Crystal record: K2CdZnSb2 (P-6m2)

This crystal was built from K2HgZnAs2 (P-6m2; itself made from KHgAs by substitution) by replacing Hg by Cd, then replacing As by Sb.

How was it computed?
Structure relaxed by PBEsol in our DFT code. Also run on that structure: the hybrid r2SCAN0 (VASP). Relaxed separately: the machine-learned potential PET-MAD-S 1.6 and r2SCAN (our DFT code).

Computing times, on virtual CPUs of a shared Intel Xeon (Granite Rapids) server
Method | k-points | One run
PBEsol (our DFT code) | 7×7×3 | 36 s on 1 CPU
r2SCAN (our DFT code) | 7×7×3 | 84 s on 1 CPU
r2SCAN0 (VASP) | 4×4×2 | not given
PET-MAD-S 1.6 | n/a | under 1 s on 1 CPU
One run is the wall time to compute the 6-atom cell from scratch, at fixed geometry with those k-points, plus any analysis of its bands, orbitals and charges, which differs between methods.

A review of the runs doubts the shear modulus and Debye temperature from elasticity from PBEsol (our DFT code), as the k-mesh, or the interpolation on it, may be too coarse.

Where are the atoms?
The crystal is hexagonal (P-6m2). Its primitive cell in fractional coordinates:
a, b, c = 4.66, 4.66, 10.306 Å; α, β, γ = 90°, 90°, 120°
K 0 0 0.2528
K 0 0 0.7472
Zn 0.3333 0.6667 0.5
Sb 0.6667 0.3333 0.5
Sb 0.3333 0.6667 0
Cd 0.6667 0.3333 0

What does the calculation predict?
Property | Method and value
Band gap (eV) | PBEsol gives 0.00, r2SCAN0 gives 1.63, r2SCAN gives 0.23
Formation energy (eV/atom) | PBEsol gives −0.344, PET-MAD-S 1.6 gives −0.516, r2SCAN gives −0.494
Volume per atom (Å³) | PBEsol gives 32.30, PET-MAD-S 1.6 gives 32.78, r2SCAN gives 33.13
Bulk modulus (GPa) | PBEsol gives 25, PET-MAD-S 1.6 gives 25, r2SCAN gives 26
Shear modulus (GPa) | PET-MAD-S 1.6 gives 18, r2SCAN gives 18
Debye temperature from elasticity (K) | PET-MAD-S 1.6 gives 215, r2SCAN gives 212
Highest TO phonon at Γ (cm⁻¹) | PBEsol gives 174, PET-MAD-S 1.6 gives 192, r2SCAN gives 193

It has no band gap in PBEsol.

What is known of its stability?
At 0 K, PBEsol finds no imaginary vibration at the zone centre.